Monoclinic Hf3As2 from first principles

This crystal was built from Mn3As2 (C2/m) by replacing Mn by Hf.

How was it computed?
PBEsol: plane-wave DFT (our DFT code), gave the structure
SevenNet-l3i5: machine-learned potential, relaxed for itself
r2SCAN: meta-GGA DFT (VASP), relaxed for itself

Computing times, on virtual CPUs of a shared Intel Xeon (Granite Rapids) server
Method | k-points | One run
PBEsol (our DFT code) | 10×10×10 | 72 s on 16 CPUs
r2SCAN (VASP) | 10×10×10 | not given
SevenNet-l3i5 | n/a | under 1 s on 1 CPU
One run is the wall time to compute the 10-atom cell from scratch, at fixed geometry with those k-points, plus any analysis of its bands, orbitals and charges, which differs between methods.

The density of states is a broadened average over interpolated bands, and can be 20% or more from the value at the Fermi level itself.

Where are the atoms?
data_Hf3As2
_symmetry_space_group_name_H-M 'C2/m'
_symmetry_Int_Tables_number 12
_cell_length_a 14.13
_cell_length_b 3.594
_cell_length_c 9.951
_cell_angle_alpha 90
_cell_angle_beta 131.31
_cell_angle_gamma 90
loop_
_atom_site_label
_atom_site_fract_x
_atom_site_fract_y
_atom_site_fract_z
Hf1 0.2997 0 0.666
Hf2 0.3788 0 0.0808
Hf3 0 0.5 0.5
Hf4 0 0 0
As1 0.0536 0 0.3381
As2 0.2555 0 0.1923

What does the calculation predict?
Property | Method and value
Formation energy (eV/atom) | PBEsol gives −0.893, SevenNet-l3i5 gives −0.865
Volume per atom (Å³) | PBEsol gives 18.98, SevenNet-l3i5 gives 19.56, r2SCAN gives 19.36
Bulk modulus (GPa) | SevenNet-l3i5 gives 131
Density of states within 0.4 eV of E_F (states/eV per atom) | PBEsol gives 0.57, r2SCAN gives 0.53

It has no band gap in PBEsol, and the states at the Fermi level are mainly Hf d.

What is known of its stability?
At 0 K, SevenNet-l3i5 finds no imaginary vibration in a supercell of 20 atoms.